Computed properties of B4N2PAs (Imm2)

The starting structure is that of BN (P6_3/mmc), with 1/4 of the N replaced by P and 1/4 of the N replaced by As in one ordered arrangement.

We optimised the atoms and lattice with plane-wave PBE+D3(BJ) in VASP, keeping the symmetry.

Computing times, on virtual CPUs of a shared server
Method | k-points | One run
PBE+D3(BJ) (VASP) | 9×9×9 | 1.8 min on 1 CPU
r2SCAN+D3(BJ) (VASP) | 9×9×9 | 6.8 min on 1 CPU
One run is the wall time to compute the 8-atom cell from scratch, at fixed geometry with those k-points, plus any analysis of its bands, orbitals and charges, which differs between methods.

A machine-learned potential finds that this structure, once disturbed, distorts and gains at least 501 meV per atom. The formation energy's elemental references include orthorhombic P.

The crystal is orthorhombic (Imm2). Its primitive cell in fractional coordinates:
a, b, c = 2.975, 5.161, 7.238 Å; α, β, γ = 69.11°, 101.86°, 90°
B 0.2499 0.75 0.4998
B 0 0.0104 0
B 0.7501 0.2498 0.5002
B 0.5 0.4889 0
N 0.2501 0.0838 0.5002
N 0.7499 0.584 0.4998
P 0.5 0.1646 0
As 0 0.6686 0

At 0 K, PBE+D3(BJ) finds it unstable, with imaginary vibration at the zone centre (down to 282i cm⁻¹). In PBE+D3(BJ) it is unstable against its elements.

Formation energy (eV/atom): PBE+D3(BJ) gives 0.442
Volume per atom (Å³): PBE+D3(BJ) gives 12.66
Highest TO phonon at Γ (cm⁻¹): PBE+D3(BJ) gives 1338

It has no band gap in PBE+D3(BJ). Local-orbital LDA in the program SIESTA disagrees on the formation energy, giving 0.253 eV/atom.